Relaxed structures: Ge5S2Se3

In Ge5S2Se3 at 0.5 GPa, every Ge atom was replaced by Sn or Pb. Each began in the structure of Ge5S2Se3, and the atoms and the lattice relaxed at 0.5 GPa within its symmetry.

Ge5S2Se3 (Immm), at 0.5 GPa, relaxed in WC (SIESTA):
{"group": "Immm", "cell": {"a": 3.908, "b": 5.535, "c": 19.553}, "sites": [["Ge", "2c", 0, 0, 0.5], ["Ge", "4i", 0, 0, 0.1015], ["Ge", "4i", 0, 0, 0.3069], ["S", "4j", 0, 0.5, 0.0979], ["Se", "2b", 0, 0.5, 0.5], ["Se", "4j", 0, 0.5, 0.2977]]}

Sn5S2Se3 (Immm), at 0.5 GPa, relaxed in PBEsol (GPAW):
{"group": "Immm", "cell": {"a": 4.133, "b": 5.852, "c": 20.638}, "sites": [["S", "4j", 0, 0.5, 0.0978], ["Se", "2b", 0, 0.5, 0.5], ["Se", "4j", 0, 0.5, 0.2975], ["Sn", "2c", 0, 0, 0.5], ["Sn", "4i", 0, 0, 0.1012], ["Sn", "4i", 0, 0, 0.3058]]}

Sn5S2Se3 (Immm), at 0.5 GPa, relaxed in WC (SIESTA):
{"group": "Immm", "cell": {"a": 4.174, "b": 5.911, "c": 20.86}, "sites": [["S", "4j", 0, 0.5, 0.0976], ["Se", "2b", 0, 0.5, 0.5], ["Se", "4j", 0, 0.5, 0.2973], ["Sn", "2c", 0, 0, 0.5], ["Sn", "4i", 0, 0, 0.1013], ["Sn", "4i", 0, 0, 0.3062]]}

Pb5S2Se3 (Immm), at 0.5 GPa, relaxed in PBEsol (GPAW):
{"group": "Immm", "cell": {"a": 4.239, "b": 6.003, "c": 21.201}, "sites": [["Pb", "2c", 0, 0, 0.5], ["Pb", "4i", 0, 0, 0.1013], ["Pb", "4i", 0, 0, 0.3057], ["S", "4j", 0, 0.5, 0.0979], ["Se", "2b", 0, 0.5, 0.5], ["Se", "4j", 0, 0.5, 0.2975]]}

Pb5S2Se3 (Immm), at 0.5 GPa, relaxed in WC (SIESTA):
{"group": "Immm", "cell": {"a": 4.271, "b": 6.05, "c": 21.378}, "sites": [["Pb", "2c", 0, 0, 0.5], ["Pb", "4i", 0, 0, 0.1014], ["Pb", "4i", 0, 0, 0.306], ["S", "4j", 0, 0.5, 0.0977], ["Se", "2b", 0, 0.5, 0.5], ["Se", "4j", 0, 0.5, 0.2973]]}
